Relaxed structures: Ca3GaN

In Ca3GaN, one N atom in 7 was replaced by O or P. All runs used one cell of 35 atoms, in which the atoms and the lattice relaxed.

Ca3GaN (Pm-3m), relaxed in PBEsol (our DFT code):
{"group": "Pm-3m", "cell": {"a": 4.813}, "sites": [["Ca", "3c", 0, 0.5, 0.5], ["Ga", "1a", 0, 0, 0], ["N", "1b", 0.5, 0.5, 0.5]]}

Ca3GaN (Pm-3m), relaxed in r2SCAN+D3(BJ) (our DFT code):
{"group": "Pm-3m", "cell": {"a": 4.823}, "sites": [["Ca", "3c", 0, 0.5, 0.5], ["Ga", "1a", 0, 0, 0], ["N", "1b", 0.5, 0.5, 0.5]]}

Ca3GaN (Pm-3m), relaxed in LDA (CP2K):
{"group": "Pm-3m", "cell": {"a": 4.776}, "sites": [["Ca", "3c", 0, 0.5, 0.5], ["Ga", "1a", 0, 0, 0], ["N", "1b", 0.5, 0.5, 0.5]]}

O substituting for N in Ca3GaN (Pm-3m), 1 in 7, relaxed in r2SCAN (our DFT code):
{"group": "R-3", "cell": {"a": 18.116, "c": 8.382}, "sites": [["Ca", "9d", 0, 0.5, 0.5], ["Ca", "18f", 0.0234, 0.4044, 0.8332], ["Ca", "18f", 0.024, 0.9036, 0.8312], ["Ca", "18f", 0.0716, 0.2146, 0.4999], ["Ga", "3b", 0, 0, 0.5], ["Ga", "18f", 0.0472, 0.8112, 0.1653], ["N", "18f", 0.0473, 0.8102, 0.6681], ["O", "3a", 0, 0, 0]]}

O substituting for N in Ca3GaN (Pm-3m), 1 in 7, relaxed in PBEsol (our DFT code):
{"group": "R-3", "cell": {"a": 17.972, "c": 8.315}, "sites": [["Ca", "9d", 0, 0.5, 0.5], ["Ca", "18f", 0.0235, 0.4044, 0.8332], ["Ca", "18f", 0.024, 0.9036, 0.8313], ["Ca", "18f", 0.0716, 0.2146, 0.4999], ["Ga", "3b", 0, 0, 0.5], ["Ga", "18f", 0.0472, 0.8112, 0.1653], ["N", "18f", 0.0473, 0.8102, 0.6682], ["O", "3a", 0, 0, 0]]}

O substituting for N in Ca3GaN (Pm-3m), 1 in 7, relaxed in r2SCAN+D3(BJ) (our DFT code):
{"group": "R-3", "cell": {"a": 18.007, "c": 8.331}, "sites": [["Ca", "9d", 0, 0.5, 0.5], ["Ca", "18f", 0.0234, 0.4044, 0.8332], ["Ca", "18f", 0.0239, 0.9037, 0.8314], ["Ca", "18f", 0.0716, 0.2146, 0.4999], ["Ga", "3b", 0, 0, 0.5], ["Ga", "18f", 0.0472, 0.8112, 0.1653], ["N", "18f", 0.0473, 0.8102, 0.6681], ["O", "3a", 0, 0, 0]]}

O substituting for N in Ca3GaN (Pm-3m), 1 in 7, relaxed in LDA (CP2K):
{"group": "R-3", "cell": {"a": 17.828, "c": 8.249}, "sites": [["Ca", "9d", 0, 0.5, 0.5], ["Ca", "18f", 0.0234, 0.4044, 0.8331], ["Ca", "18f", 0.0239, 0.9039, 0.8318], ["Ca", "18f", 0.0716, 0.2145, 0.4999], ["Ga", "3b", 0, 0, 0.5], ["Ga", "18f", 0.0472, 0.8113, 0.1652], ["N", "18f", 0.0473, 0.8102, 0.6682], ["O", "3a", 0, 0, 0]]}

P substituting for N in Ca3GaN (Pm-3m), 1 in 7, relaxed in r2SCAN (our DFT code):
{"group": "R-3", "cell": {"a": 18.457, "c": 8.536}, "sites": [["Ca", "9d", 0, 0.5, 0.5], ["Ca", "18f", 0.0222, 0.4021, 0.835], ["Ca", "18f", 0.0246, 0.8954, 0.8184], ["Ca", "18f", 0.0738, 0.2181, 0.4997], ["Ga", "3b", 0, 0, 0.5], ["Ga", "18f", 0.0471, 0.8098, 0.166], ["N", "18f", 0.0478, 0.8065, 0.6618], ["P", "3a", 0, 0, 0]]}

P substituting for N in Ca3GaN (Pm-3m), 1 in 7, relaxed in PBEsol (our DFT code):
{"group": "R-3", "cell": {"a": 18.301, "c": 8.467}, "sites": [["Ca", "9d", 0, 0.5, 0.5], ["Ca", "18f", 0.0222, 0.402, 0.8352], ["Ca", "18f", 0.0246, 0.8955, 0.8181], ["Ca", "18f", 0.0739, 0.2183, 0.4996], ["Ga", "3b", 0, 0, 0.5], ["Ga", "18f", 0.047, 0.8104, 0.1655], ["N", "18f", 0.0478, 0.8065, 0.6615], ["P", "3a", 0, 0, 0]]}

P substituting for N in Ca3GaN (Pm-3m), 1 in 7, relaxed in r2SCAN+D3(BJ) (our DFT code):
{"group": "R-3", "cell": {"a": 18.343, "c": 8.485}, "sites": [["Ca", "9d", 0, 0.5, 0.5], ["Ca", "18f", 0.0223, 0.4021, 0.8353], ["Ca", "18f", 0.0246, 0.8955, 0.8183], ["Ca", "18f", 0.0738, 0.2181, 0.4997], ["Ga", "3b", 0, 0, 0.5], ["Ga", "18f", 0.0471, 0.81, 0.1658], ["N", "18f", 0.0478, 0.8065, 0.6615], ["P", "3a", 0, 0, 0]]}

P substituting for N in Ca3GaN (Pm-3m), 1 in 7, relaxed in LDA (CP2K):
{"group": "R-3", "cell": {"a": 18.165, "c": 8.404}, "sites": [["Ca", "9d", 0, 0.5, 0.5], ["Ca", "18f", 0.0222, 0.4019, 0.8351], ["Ca", "18f", 0.0244, 0.8954, 0.8181], ["Ca", "18f", 0.074, 0.2183, 0.4995], ["Ga", "3b", 0, 0, 0.5], ["Ga", "18f", 0.047, 0.8104, 0.1654], ["N", "18f", 0.0478, 0.8063, 0.6614], ["P", "3a", 0, 0, 0]]}
